Relaxed structures: SrAg3Ga2

Films of SrAg3Ga2 with (110) faces were cut to different thicknesses. Each has the bulk's composition, and bare surfaces. Indices refer to the conventional cell of the ordered crystal (C2/m). The in-plane lattice was held at the bulk's, and all atoms relaxed.

The (110) surface of SrAg3Ga2 (C2/m), 4.1 Å film, relaxed in r2SCAN:
12
Lattice="7.9088 0.0054 0 -3.5587 7.7727 0 0 0 16.8314" pbc="T T F"
Ga 1.249 5.381 6.996
Ag 2.456 7.757 7.092
Sr 4.635 5.309 7.313
Ga 0.849 0.744 7.402
Ag 2.261 2.949 7.383
Ag -0.421 7.106 7.985
Ag 4.772 1.894 8.846
Ga 7.06 0.484 9.43
Ag 2.09 6.052 9.449
Sr -0.284 3.691 9.518
Ag 1.894 1.243 9.74
Ga 3.102 3.619 9.836

The (110) surface of SrAg3Ga2 (C2/m), 4.1 Å film, relaxed in PBEsol:
12
Lattice="7.862 0 0 -3.5428 7.6637 0 0 0 16.8314" pbc="T T F"
Ga 1.225 5.317 6.979
Ag 2.488 7.662 7.133
Ga 0.842 0.754 7.335
Ag 2.253 2.926 7.404
Sr 4.607 5.228 7.373
Ag -0.395 7.061 7.967
Ag 4.714 1.807 8.864
Ag 2.066 5.942 9.427
Ga 7.02 0.451 9.497
Sr -0.288 3.64 9.458
Ag 1.831 1.206 9.698
Ga 3.094 3.551 9.852

The (110) surface of SrAg3Ga2 (C2/m), 12.4 Å film, relaxed in r2SCAN:
36
Lattice="7.9088 0.0054 0 -3.5587 7.7727 0 0 0 25.0798" pbc="T T F"
Ag 1.448 7.456 6.639
Sr 4.845 5.607 7.046
Ga 0.488 5.136 7.102
Ag 2.123 3.344 7.926
Ag 4.614 2.019 8.146
Ga 1.285 0.919 8.17
Ga 6.746 0.52 8.31
Ag -0.449 6.987 8.785
Ag 2.222 5.921 9.217
Ga 4.02 4.04 9.722
Sr -0.566 3.428 9.816
Ag 2.636 1.731 10.316
Ag 5.336 0.675 10.621
Sr -3.009 6.851 11.115
Ga 0.351 6.27 11.223
Ag 2.185 4.449 11.813
Ag 4.664 3.152 12.157
Ga 1.197 2.074 12.432
Ga 6.715 1.597 12.648
Ag 3.247 0.519 12.923
Ag 2.167 6.995 13.267
Ga 4.001 5.174 13.857
Sr -0.547 4.588 13.965
Ag 2.575 2.997 14.458
Ag 5.275 1.941 14.764
Sr 0.569 0.238 15.264
Ga 0.333 7.405 15.358
Ag 2.131 5.523 15.862
Ag 4.802 4.458 16.294
Ga 1.165 3.151 16.77
Ag 3.297 1.652 16.934
Ga 6.627 2.753 16.91
Ag 5.788 0.328 17.153
Sr -0.493 5.837 18.034
Ga 3.865 6.309 17.977
Ag 2.905 3.988 18.441

The (110) surface of SrAg3Ga2 (C2/m), 12.4 Å film, relaxed in PBEsol:
36
Lattice="7.862 0 0 -3.5428 7.6637 0 0 0 25.0798" pbc="T T F"
Ag 1.432 7.321 6.699
Sr 4.794 5.502 7.118
Ga 0.431 5.033 7.166
Ag 2.114 3.313 7.976
Ga 1.288 0.915 8.19
Ag 4.558 1.969 8.177
Ga 6.699 0.51 8.36
Ag -0.447 6.894 8.826
Ag 2.198 5.836 9.263
Ga 4 3.972 9.768
Sr -0.567 3.379 9.856
Ag 2.619 1.698 10.341
Ag 5.29 0.669 10.635
Sr -2.996 6.759 11.123
Ga 0.324 6.178 11.252
Ag 2.173 4.393 11.82
Ag 4.631 3.094 12.167
Ga 1.193 2.055 12.437
Ga 6.669 1.559 12.642
Ag 3.231 0.52 12.913
Ag 2.147 6.885 13.26
Ga 3.996 5.1 13.827
Sr -0.547 4.519 13.957
Ag 2.572 2.944 14.445
Ag 5.243 1.916 14.739
Sr 0.567 0.235 15.224
Ga 0.319 7.306 15.311
Ag 2.121 5.441 15.817
Ag 4.766 4.384 16.254
Ga 1.163 3.103 16.72
Ag 3.304 1.645 16.902
Ga 6.574 2.699 16.889
Ag 5.748 0.3 17.104
Ga 3.888 6.244 17.914
Sr -0.475 5.776 17.962
Ag 2.887 3.957 18.38
